Relaxed structures: CsLiSe

In CsLiSe, a fraction x of the Se atoms was replaced by S. Every composition used one cell of 12 atoms with 4 of these sites, and the atoms and the lattice relaxed.

CsLiSe (P21/m), relaxed in HSE06 (VASP):
{"group": "P2_1/m", "cell": {"a": 5.374, "b": 5.401, "c": 8.551, "beta": 108.31}, "sites": [["Cs", "2e", 0.3388, 0.25, 0.6775], ["Li", "2a", 0, 0, 0], ["Se", "2e", 0.1173, 0.25, 0.2349]]}

CsLiSe (started in P21/m), relaxed in PBEsol (GPAW) (doubtful: it relaxed to a cell whose proportions differ from the given one's by over 8%):
{"group": "Cmcm", "cell": {"a": 5.193, "b": 16.237, "c": 5.327}, "sites": [["Cs", "4c", 0, 0.3371, 0.75], ["Li", "4a", 0, 0, 0], ["Se", "4c", 0, 0.1196, 0.75]]}

CsLiSe (P21/m), relaxed in r2SCAN (VASP):
{"group": "P2_1/m", "cell": {"a": 5.325, "b": 5.409, "c": 8.566, "beta": 108.1}, "sites": [["Cs", "2e", 0.3383, 0.25, 0.6766], ["Li", "2a", 0, 0, 0], ["Se", "2e", 0.1171, 0.25, 0.2344]]}

Cs4Li4Se3S (Cm), unstable to distortion according to a learned potential, relaxed in PBEsol (GPAW) (doubtful: it relaxed to a cell whose proportions differ from the given one's by over 8%):
{"group": "Cm", "cell": {"a": 10.321, "b": 10.588, "c": 8.428, "beta": 107.89}, "sites": [["Cs", "2a", 0.0407, 0, 0.6585], ["Cs", "2a", 0.0454, 0.5, 0.6824], ["Cs", "4b", 0.2056, 0.2534, 0.3227], ["Li", "4b", 0.3661, 0.1253, 0.9983], ["Li", "4b", 0.385, 0.377, 0.0089], ["S", "2a", 0.4354, 0.5, 0.2354], ["Se", "2a", 0.4314, 0, 0.2402], ["Se", "4b", 0.317, 0.2546, 0.762]]}

Cs4Li4Se3S (Cm), unstable to distortion according to a learned potential, relaxed in r2SCAN (VASP):
{"group": "Cm", "cell": {"a": 10.597, "b": 10.759, "c": 8.477, "beta": 108.58}, "sites": [["Cs", "2a", 0.0417, 0, 0.6621], ["Cs", "2a", 0.0469, 0.5, 0.6838], ["Cs", "4b", 0.2045, 0.253, 0.3195], ["Li", "4b", 0.368, 0.1253, 0.9977], ["Li", "4b", 0.3828, 0.377, 0.0099], ["S", "2a", 0.4319, 0.5, 0.2314], ["Se", "2a", 0.4293, 0, 0.235], ["Se", "4b", 0.3198, 0.255, 0.7667]]}

Cs2Li2SeS (P-1), relaxed in PBEsol (GPAW) (doubtful: it relaxed to a cell whose proportions differ from the given one's by over 8%):
{"group": "P-1", "cell": {"a": 7.314, "b": 7.376, "c": 8.328, "alpha": 102.22, "beta": 102.64, "gamma": 91.49}, "sites": [["Cs", "2i", 0.0447, 0.7998, 0.6856], ["Cs", "2i", 0.4545, 0.7145, 0.3384], ["Li", "1c", 0, 0.5, 0], ["Li", "1d", 0.5, 0, 0], ["Li", "2i", 0.2734, 0.2679, 0.0129], ["S", "2i", 0.4403, 0.177, 0.2352], ["Se", "2i", 0.0758, 0.316, 0.7621]]}

Cs2Li2SeS (P-1), relaxed in r2SCAN (VASP):
{"group": "P-1", "cell": {"a": 7.458, "b": 7.535, "c": 8.358, "alpha": 102.67, "beta": 102.72, "gamma": 90.91}, "sites": [["Cs", "2i", 0.0445, 0.8014, 0.6912], ["Cs", "2i", 0.4535, 0.7122, 0.3386], ["Li", "1c", 0, 0.5, 0], ["Li", "1d", 0.5, 0, 0], ["Li", "2i", 0.2731, 0.2658, 0.0046], ["S", "2i", 0.4351, 0.1796, 0.2269], ["Se", "2i", 0.0739, 0.3183, 0.7629]]}

Cs4Li4SeS3 (Cm), unstable to distortion according to a learned potential, relaxed in PBEsol (GPAW) (doubtful: it relaxed to a cell whose proportions differ from the given one's by over 8%):
{"group": "Cm", "cell": {"a": 10.175, "b": 10.439, "c": 8.238, "beta": 107.92}, "sites": [["Cs", "2a", 0.4519, 0, 0.3112], ["Cs", "2a", 0.4603, 0.5, 0.3347], ["Cs", "4b", 0.292, 0.2474, 0.6691], ["Li", "4b", 0.1159, 0.125, 0.9966], ["Li", "4b", 0.1368, 0.3725, 0.0111], ["S", "2a", 0.0633, 0, 0.765], ["S", "4b", 0.1834, 0.2434, 0.2356], ["Se", "2a", 0.0684, 0.5, 0.7643]]}

Cs4Li4SeS3 (Cm), unstable to distortion according to a learned potential, relaxed in r2SCAN (VASP):
{"group": "Cm", "cell": {"a": 10.437, "b": 10.604, "c": 8.273, "beta": 108.32}, "sites": [["Cs", "2a", 0.4513, 0, 0.3095], ["Cs", "2a", 0.4589, 0.5, 0.3314], ["Cs", "4b", 0.2937, 0.248, 0.6722], ["Li", "4b", 0.1187, 0.1242, 0.9982], ["Li", "4b", 0.1322, 0.372, 0.0092], ["S", "2a", 0.0672, 0, 0.7707], ["S", "4b", 0.182, 0.2444, 0.231], ["Se", "2a", 0.0694, 0.5, 0.7674]]}

CsLiS (P21/m), relaxed in HSE06 (VASP):
{"group": "P2_1/m", "cell": {"a": 5.229, "b": 5.249, "c": 8.164, "beta": 108.65}, "sites": [["Cs", "2e", 0.3381, 0.75, 0.6766], ["Li", "2a", 0, 0, 0], ["S", "2e", 0.1158, 0.75, 0.2302]]}

CsLiS (P21/m), relaxed in PBEsol (GPAW) (doubtful: it relaxed to a cell whose proportions differ from the given one's by over 8%):
{"group": "P2_1/m", "cell": {"a": 5.048, "b": 5.177, "c": 8.154, "beta": 108.02}, "sites": [["Cs", "2e", 0.3363, 0.75, 0.6728], ["Li", "2a", 0, 0, 0], ["S", "2e", 0.1175, 0.75, 0.2345]]}

CsLiS (P21/m), relaxed in r2SCAN (VASP):
{"group": "P2_1/m", "cell": {"a": 5.165, "b": 5.262, "c": 8.187, "beta": 108.38}, "sites": [["Cs", "2e", 0.3377, 0.75, 0.6754], ["Li", "2a", 0, 0, 0], ["S", "2e", 0.115, 0.75, 0.2298]]}
